Relaxed structures: LaYAgCu

In LaYAgCu, one Y atom in 8 was replaced by Ca or Gd. All runs used one cell of 32 atoms, in which the atoms and the lattice relaxed.

LaYAgCu (F-43m), relaxed in PBEsol:
{"group": "F-43m", "cell": {"a": 7.204}, "sites": [["Ag", "4c", 0.25, 0.25, 0.25], ["Cu", "4d", 0.25, 0.25, 0.75], ["La", "4a", 0, 0, 0], ["Y", "4b", 0, 0, 0.5]]}

Ca substituting for Y in LaYAgCu (F-43m), 1 in 8, relaxed in PBEsol:
{"group": "F-43m", "cell": {"a": 14.431}, "sites": [["Ag", "16e", 0.1225, 0.1225, 0.8775], ["Ag", "16e", 0.1255, 0.1255, 0.3745], ["Ca", "4d", 0.25, 0.25, 0.75], ["Cu", "16e", 0.1202, 0.1202, 0.6202], ["Cu", "16e", 0.1254, 0.1254, 0.1254], ["La", "4a", 0, 0, 0], ["La", "4b", 0, 0, 0.5], ["La", "24g", 0.0011, 0.25, 0.75], ["Y", "4c", 0.25, 0.25, 0.25], ["Y", "24f", 0, 0, 0.2504]]}

Ca substituting for Y in LaYAgCu (F-43m), 1 in 8, relaxed in r2SCAN:
{"group": "F-43m", "cell": {"a": 14.628}, "sites": [["Ag", "16e", 0.1225, 0.1225, 0.8775], ["Ag", "16e", 0.1254, 0.1254, 0.3746], ["Ca", "4d", 0.25, 0.25, 0.75], ["Cu", "16e", 0.12, 0.12, 0.62], ["Cu", "16e", 0.1252, 0.1252, 0.1252], ["La", "4a", 0, 0, 0], ["La", "4b", 0, 0, 0.5], ["La", "24g", 0.001, 0.25, 0.75], ["Y", "4c", 0.25, 0.25, 0.25], ["Y", "24f", 0, 0, 0.2504]]}

Gd substituting for Y in LaYAgCu (F-43m), 1 in 8, spin-polarized, relaxed in PBEsol:
{"group": "F-43m", "cell": {"a": 14.415}, "sites": [["Ag", "16e", 0.1239, 0.1239, 0.8761], ["Ag", "16e", 0.1253, 0.1253, 0.3747], ["Cu", "16e", 0.1238, 0.1238, 0.6238], ["Cu", "16e", 0.1252, 0.1252, 0.1252], ["Gd", "4d", 0.25, 0.25, 0.75], ["La", "4a", 0, 0, 0], ["La", "4b", 0, 0, 0.5], ["La", "24g", 0.0006, 0.25, 0.75], ["Y", "4c", 0.25, 0.25, 0.25], ["Y", "24f", 0, 0, 0.2503]]}

Gd substituting for Y in LaYAgCu (F-43m), 1 in 8, spin-polarized, relaxed in r2SCAN:
{"group": "F-43m", "cell": {"a": 14.614}, "sites": [["Ag", "16e", 0.1242, 0.1242, 0.8758], ["Ag", "16e", 0.1252, 0.1252, 0.3748], ["Cu", "16e", 0.1242, 0.1242, 0.6242], ["Cu", "16e", 0.1251, 0.1251, 0.1251], ["Gd", "4d", 0.25, 0.25, 0.75], ["La", "4a", 0, 0, 0], ["La", "4b", 0, 0, 0.5], ["La", "24g", 0.0002, 0.25, 0.75], ["Y", "4c", 0.25, 0.25, 0.25], ["Y", "24f", 0, 0, 0.2502]]}
